Monoclinic Na2In2Se3S from first principles

Na2In2Se3S was built from NaInS2 (R-3m) by replacing 75% of the S by Se in an ordered pattern.

PBEsol: plane-wave DFT (VASP), gave the structure
HSE06@PBE: hybrid DFT (GPAW), at the PBEsol geometry

Computing times, on virtual CPUs of a shared Intel Xeon server
Method | k-points | One run
PBEsol (VASP) | 6×4×6 | not given
HSE06@PBE (GPAW) | 4×2×4 | 4.5 min on 2 CPUs
One run is the wall time to compute the 8-atom cell from scratch, at fixed geometry with those k-points, plus any analysis of its bands, orbitals and charges, which differs between methods.

The thermal expansion is from quasi-harmonic theory to first order, for the perfect crystal. Against 85 measured crystals, PBEsol's mean coefficient was typically 8% off in insulators and 12% in metals, mostly too low, and one time in ten a quarter off or more. The phonons were computed in supercells, with k-meshes of their own. The learned potential's expansion is only a rough guide: typically 10% off PBEsol's, and at times a third or more. The heat capacity is that of harmonic phonons and any free electrons at the static lattice, with the work of expansion. Against 97 measured crystals, PBEsol's heat capacity was typically 1.5% off, and one time in ten 5% or more.

The crystal is monoclinic (Cm). Its primitive cell in extended XYZ format, in Å:
8
Lattice="-3.9324 0 0 0 -6.8063 -0.0009 1.9662 1.1353 6.8798" pbc="T T T"
Na 0 -4.467 3.518
Na -1.966 -1.204 3.45
Se -1.966 -5.662 1.527
Se 0 -2.277 1.498
Se 0 0.003 5.313
S -1.966 -3.408 5.397
In -1.966 -5.64 6.861
In 0 -2.298 6.831

At 0 K, PBEsol finds no imaginary vibration at the zone centre. Its PBEsol energy of mixing from NaInS2 and NaInSe2 in the R-3m structure is +6 meV/atom.

Band gap (eV): PBEsol gives 1.10, HSE06@PBE gives 1.91
Volume per atom (Å³): PBEsol gives 23.02
Mean linear thermal expansion coefficient at 300 K (10⁻⁶/K): PBEsol gives 20.1
Heat capacity at constant pressure at 300 K (J/(K·mol of atoms)): PBEsol gives 24.6

In PBEsol the gap is indirect; the valence edge is mainly Se p.

The measured band gap is 2.48 eV (Takahashi et al., 2018; one of 2 reports; on samples of about this composition whose sites are disordered), while HSE06@PBE gives 1.91 eV. The measured lattice constant a is 3.921 Å (quoted by Hossain et al., 2020; on samples of about this composition whose sites are disordered), while PBEsol gives 6.806 Å for the parent's cell size. The measured lattice constant c is 20.614 Å (quoted by Hossain et al., 2020; on samples of about this composition whose sites are disordered), while PBEsol gives 7.243 Å for the parent's cell size.